Relaxed structures: K2N2Cl

The outermost plane of K on both faces of a (010) film of K2N2Cl was replaced by Na, Rb or Cs. The film has 20 atoms in its cell. They relaxed, at the in-plane lattice that an earlier step gave it.

A (010) film of K2N2Cl, about 8 Å thick (on the ordered crystal's own axes), relaxed in PBEsol:
20
Lattice="7.9653 -0.0003 0 -2.8337 6.8752 0 0 0 19.2942" pbc="T T F"
Cl -1.417 3.438 6.433
N 3.512 0.331 6.653
K 1.232 1.952 6.73
K 3.899 4.923 6.73
N 1.62 6.544 6.653
Cl 0 0 8.541
K 5.282 1.642 8.615
K -0.151 5.233 8.615
N 3.064 3.113 8.716
N 2.068 3.762 8.716
N 3.485 0.324 10.578
N 1.647 6.55 10.578
K 1.266 1.796 10.68
K 3.866 5.079 10.68
Cl -1.417 3.438 10.754
K 5.316 1.486 12.564
N 3.037 3.106 12.641
N 2.095 3.769 12.641
K -0.185 5.389 12.564
Cl 0 0 12.861

A (010) film of K2N2Cl, about 8 Å thick (on the ordered crystal's own axes), with Na for the outermost K, relaxed in PBEsol:
20
Lattice="7.9653 -0.0003 0 -2.8337 6.8752 0 0 0 19.4301" pbc="T T F"
N 3.504 0.31 6.723
Cl -1.417 3.438 6.714
N 1.627 6.565 6.723
Na 0.955 2.133 7.167
Na 4.177 4.742 7.167
Cl 0 0 8.455
N 3.072 3.106 8.663
N 2.06 3.769 8.663
K 5.222 1.59 8.77
K -0.09 5.285 8.77
K 1.327 1.848 10.66
K 3.805 5.027 10.66
N 3.476 0.332 10.767
N 1.655 6.543 10.767
Cl -1.417 3.438 10.975
Na 5.594 1.305 12.263
Na -0.462 5.57 12.263
Cl 0 0 12.716
N 3.044 3.128 12.707
N 2.088 3.747 12.707

A (010) film of K2N2Cl, about 8 Å thick (on the ordered crystal's own axes), with Rb for the outermost K, relaxed in PBEsol:
20
Lattice="7.9653 -0.0003 0 -2.8337 6.8752 0 0 0 19.4301" pbc="T T F"
Cl -1.417 3.438 6.417
Rb 1.249 1.976 6.639
Rb 3.883 4.899 6.639
N 3.52 0.344 6.707
N 1.611 6.531 6.707
Cl 0 0 8.633
K 5.294 1.646 8.664
K -0.162 5.229 8.664
N 3.061 3.114 8.833
N 2.07 3.761 8.833
N 3.487 0.324 10.597
N 1.645 6.551 10.597
K 1.254 1.792 10.766
Cl -1.417 3.438 10.798
K 3.877 5.083 10.766
N 3.028 3.094 12.723
N 2.103 3.781 12.723
Rb 5.3 1.462 12.791
Rb -0.168 5.413 12.791
Cl 0 0 13.013

A (010) film of K2N2Cl, about 8 Å thick (on the ordered crystal's own axes), with Cs for the outermost K, relaxed in PBEsol:
20
Lattice="7.9653 -0.0003 0 -2.8337 6.8752 0 0 0 19.4301" pbc="T T F"
Cs 1.302 2.006 6.351
Cl -1.417 3.438 6.432
Cs 3.83 4.869 6.351
N 3.52 0.343 6.879
N 1.612 6.532 6.879
Cl 0 0 8.548
K 5.324 1.679 8.713
K -0.192 5.196 8.713
N 3.059 3.118 8.827
N 2.072 3.757 8.827
N 3.489 0.32 10.603
N 1.642 6.555 10.603
K 1.224 1.759 10.717
K 3.907 5.116 10.717
Cl -1.417 3.438 10.882
N 3.029 3.094 12.551
N 2.103 3.781 12.551
Cl 0 0 12.998
Cs 5.246 1.432 13.079
Cs -0.115 5.443 13.079
